Relaxed structures: ScTiP

In ScTiP, a fraction x of the Sc atoms was replaced by Hf. Every composition used one cell of 12 atoms with 4 of these sites, and the atoms and the lattice relaxed.

ScTiP (P4/nmm), relaxed in GAM (VASP):
{"group": "P4/nmm", "origin": 2, "cell": {"a": 3.703, "c": 7.048}, "sites": [["P", "2c", 0.25, 0.25, 0.2513], ["Sc", "2c", 0.25, 0.25, 0.6445], ["Ti", "2a", 0.25, 0.75, 0]]}

ScTiP (P4/nmm), relaxed in r2SCAN+SOC (our DFT code):
{"group": "P4/nmm", "origin": 2, "cell": {"a": 3.757, "c": 7.067}, "sites": [["P", "2c", 0.25, 0.25, 0.2569], ["Sc", "2c", 0.25, 0.25, 0.6447], ["Ti", "2a", 0.25, 0.75, 0]]}

ScTiP (P4/nmm), relaxed in HSE06 (our DFT code):
{"group": "P4/nmm", "origin": 2, "cell": {"a": 3.751, "c": 7.029}, "sites": [["P", "2c", 0.25, 0.25, 0.2561], ["Sc", "2c", 0.25, 0.25, 0.6452], ["Ti", "2a", 0.25, 0.75, 0]]}

ScTiP (P4/nmm), relaxed in HSEsol (our DFT code):
{"group": "P4/nmm", "origin": 2, "cell": {"a": 3.721, "c": 6.981}, "sites": [["P", "2c", 0.25, 0.25, 0.2558], ["Sc", "2c", 0.25, 0.25, 0.645], ["Ti", "2a", 0.25, 0.75, 0]]}

HfSc3Ti4P4 (I4mm), relaxed in PBEsol (our DFT code):
{"group": "I4mm", "cell": {"a": 5.201, "c": 14.149}, "sites": [["Hf", "2a", 0, 0, 0.9288], ["P", "2a", 0, 0, 0.1209], ["P", "2a", 0, 0, 0.6232], ["P", "4b", 0, 0.5, 0.3784], ["Sc", "2a", 0, 0, 0.4296], ["Sc", "4b", 0, 0.5, 0.0694], ["Ti", "8c", 0.2494, 0.2494, 0.2505]]}

HfSc3Ti4P4 (I4mm), relaxed in GAM (VASP):
{"group": "I4mm", "cell": {"a": 5.181, "c": 14.143}, "sites": [["Hf", "2a", 0, 0, 0.928], ["P", "2a", 0, 0, 0.1236], ["P", "2a", 0, 0, 0.6252], ["P", "4b", 0, 0.5, 0.3758], ["Sc", "2a", 0, 0, 0.4289], ["Sc", "4b", 0, 0.5, 0.0695], ["Ti", "8c", 0.2496, 0.2496, 0.2509]]}

HfSc3Ti4P4 (I4mm), relaxed in r2SCAN+SOC (our DFT code):
{"group": "I4mm", "cell": {"a": 5.256, "c": 14.251}, "sites": [["Hf", "2a", 0, 0, 0.9283], ["P", "2a", 0, 0, 0.1207], ["P", "2a", 0, 0, 0.6229], ["P", "4b", 0, 0.5, 0.3786], ["Sc", "2a", 0, 0, 0.4291], ["Sc", "4b", 0, 0.5, 0.0697], ["Ti", "8c", 0.2495, 0.2495, 0.2506]]}

HfScTi2P2 (P4mm), relaxed in r2SCAN (our DFT code):
{"group": "P4mm", "cell": {"a": 3.683, "c": 7.181}, "sites": [["Hf", "1b", 0.5, 0.5, 0.3596], ["P", "1a", 0, 0, 0.2558], ["P", "1b", 0.5, 0.5, 0.745], ["Sc", "1a", 0, 0, 0.6363], ["Ti", "2c", 0, 0.5, 0.0017]]}

HfScTi2P2 (P4mm), relaxed in PBEsol (our DFT code):
{"group": "P4mm", "cell": {"a": 3.65, "c": 7.119}, "sites": [["Hf", "1b", 0.5, 0.5, 0.36], ["P", "1a", 0, 0, 0.2558], ["P", "1b", 0.5, 0.5, 0.7449], ["Sc", "1a", 0, 0, 0.6364], ["Ti", "2c", 0, 0.5, 0.0015]]}

HfScTi2P2 (P4mm), relaxed in GAM (VASP):
{"group": "P4mm", "cell": {"a": 3.635, "c": 7.084}, "sites": [["Hf", "1b", 0.5, 0.5, 0.3571], ["P", "1a", 0, 0, 0.2508], ["P", "1b", 0.5, 0.5, 0.7494], ["Sc", "1a", 0, 0, 0.6366], ["Ti", "2c", 0, 0.5, 0.0031]]}

HfScTi2P2 (P4mm), relaxed in r2SCAN+SOC (our DFT code):
{"group": "P4mm", "cell": {"a": 3.682, "c": 7.179}, "sites": [["Hf", "1b", 0.5, 0.5, 0.3595], ["P", "1a", 0, 0, 0.2559], ["P", "1b", 0.5, 0.5, 0.7449], ["Sc", "1a", 0, 0, 0.6362], ["Ti", "2c", 0, 0.5, 0.0017]]}

HfScTi2P2 (P4mm), relaxed in HSE06 (our DFT code):
{"group": "P4mm", "cell": {"a": 3.675, "c": 7.167}, "sites": [["Hf", "1b", 0.5, 0.5, 0.3599], ["P", "1a", 0, 0, 0.2536], ["P", "1b", 0.5, 0.5, 0.7472], ["Sc", "1a", 0, 0, 0.6361], ["Ti", "2c", 0, 0.5, 0.0016]]}

HfScTi2P2 (P4mm), relaxed in HSEsol (our DFT code):
{"group": "P4mm", "cell": {"a": 3.646, "c": 7.117}, "sites": [["Hf", "1b", 0.5, 0.5, 0.36], ["P", "1a", 0, 0, 0.2537], ["P", "1b", 0.5, 0.5, 0.747], ["Sc", "1a", 0, 0, 0.6361], ["Ti", "2c", 0, 0.5, 0.0016]]}

Hf3ScTi4P4 (I4mm), relaxed in PBEsol (our DFT code):
{"group": "I4mm", "cell": {"a": 5.132, "c": 14.297}, "sites": [["Hf", "2a", 0, 0, 0.5683], ["Hf", "4b", 0, 0.5, 0.4313], ["P", "2a", 0, 0, 0.3778], ["P", "2a", 0, 0, 0.8771], ["P", "4b", 0, 0.5, 0.1225], ["Sc", "2a", 0, 0, 0.0685], ["Ti", "8c", 0.2497, 0.2497, 0.2502]]}

Hf3ScTi4P4 (I4mm), relaxed in GAM (VASP):
{"group": "I4mm", "cell": {"a": 5.105, "c": 14.162}, "sites": [["Hf", "2a", 0, 0, 0.5691], ["Hf", "4b", 0, 0.5, 0.4299], ["P", "2a", 0, 0, 0.3758], ["P", "2a", 0, 0, 0.8749], ["P", "4b", 0, 0.5, 0.1245], ["Sc", "2a", 0, 0, 0.069], ["Ti", "8c", 0.2499, 0.2499, 0.2506]]}

Hf3ScTi4P4 (I4mm), relaxed in r2SCAN+SOC (our DFT code):
{"group": "I4mm", "cell": {"a": 5.174, "c": 14.416}, "sites": [["Hf", "2a", 0, 0, 0.5677], ["Hf", "4b", 0, 0.5, 0.4315], ["P", "2a", 0, 0, 0.3777], ["P", "2a", 0, 0, 0.877], ["P", "4b", 0, 0.5, 0.1225], ["Sc", "2a", 0, 0, 0.0682], ["Ti", "8c", 0.2498, 0.2498, 0.2503]]}

HfTiP (P4/nmm), relaxed in r2SCAN (our DFT code):
{"group": "P4/nmm", "origin": 2, "cell": {"a": 3.642, "c": 7.227}, "sites": [["Hf", "2c", 0.25, 0.25, 0.6364], ["P", "2c", 0.25, 0.25, 0.2549], ["Ti", "2a", 0.25, 0.75, 0]]}

HfTiP (P4/nmm), relaxed in PBEsol (our DFT code):
{"group": "P4/nmm", "origin": 2, "cell": {"a": 3.615, "c": 7.16}, "sites": [["Hf", "2c", 0.25, 0.25, 0.363], ["P", "2c", 0.25, 0.25, 0.7451], ["Ti", "2a", 0.25, 0.75, 0]]}

HfTiP (P4/nmm), relaxed in GAM (VASP):
{"group": "P4/nmm", "origin": 2, "cell": {"a": 3.593, "c": 7.068}, "sites": [["Hf", "2c", 0.25, 0.25, 0.3616], ["P", "2c", 0.25, 0.25, 0.7493], ["Ti", "2a", 0.25, 0.75, 0]]}

HfTiP (P4/nmm), relaxed in r2SCAN+SOC (our DFT code):
{"group": "P4/nmm", "origin": 2, "cell": {"a": 3.641, "c": 7.221}, "sites": [["Hf", "2c", 0.25, 0.25, 0.6364], ["P", "2c", 0.25, 0.25, 0.2552], ["Ti", "2a", 0.25, 0.75, 0]]}

HfTiP (P4/nmm), relaxed in HSE06 (our DFT code):
{"group": "P4/nmm", "origin": 2, "cell": {"a": 3.635, "c": 7.225}, "sites": [["Hf", "2c", 0.25, 0.25, 0.636], ["P", "2c", 0.25, 0.25, 0.2522], ["Ti", "2a", 0.25, 0.75, 0]]}
